Relaxed structures: HfZr2N3

The amount of Na in HfZr2N3 was varied, by putting it in place of one Hf atom in cells of 54 and 24 atoms. In each cell the atoms and the lattice relaxed.

Na substituting for Hf in HfZr2N3 (P-3m1), 11.1% Na, relaxed in PBEsol:
{"group": "R-3m", "cell": {"a": 9.627, "c": 23.573}, "sites": [["Hf", "6c", 0, 0, 0.3327], ["Hf", "18f", 0, 0.3307, 0], ["N", "3b", 0, 0, 0.5], ["N", "6c", 0, 0, 0.1645], ["N", "18g", 0, 0.3335, 0.5], ["N", "18h", 0.102, 0.551, 0.6112], ["N", "18h", 0.1107, 0.5553, 0.9462], ["N", "18h", 0.1111, 0.5555, 0.2799], ["Na", "3a", 0, 0, 0], ["Zr", "18h", 0.1089, 0.2179, 0.7795], ["Zr", "18h", 0.1101, 0.2203, 0.1102], ["Zr", "18h", 0.1108, 0.2216, 0.4444]]}

Na substituting for Hf in HfZr2N3 (P-3m1), 25% Na, relaxed in PBEsol:
{"group": "P-3m1", "cell": {"a": 6.424, "c": 7.855}, "sites": [["Hf", "3e", 0, 0.5, 0], ["N", "1b", 0, 0, 0.5], ["N", "2d", "1/3", "2/3", 0.8389], ["N", "3f", 0, 0.5, 0.5], ["N", "6i", 0.1734, 0.3467, 0.1671], ["Na", "1a", 0, 0, 0], ["Zr", "2d", "1/3", "2/3", 0.3413], ["Zr", "6i", 0.1652, 0.3304, 0.669]]}
